Relaxed structures: Fe4GaAl3

In Fe4GaAl3, a fraction x of the Ga atoms was replaced by In. Every composition used one cell of 16 atoms with 2 of these sites, and the atoms and the lattice relaxed.

Fe4InAl3 (Pmmm), spin-polarized, relaxed in PBEsol (VASP):
{"group": "Pmmm", "cell": {"a": 2.924, "b": 4.119, "c": 8.22}, "sites": [["Al", "1h", 0.5, 0.5, 0.5], ["Al", "2s", 0.5, 0, 0.2572], ["Fe", "1a", 0, 0, 0], ["Fe", "1c", 0, 0, 0.5], ["Fe", "2r", 0, 0.5, 0.2627], ["In", "1f", 0.5, 0.5, 0]]}
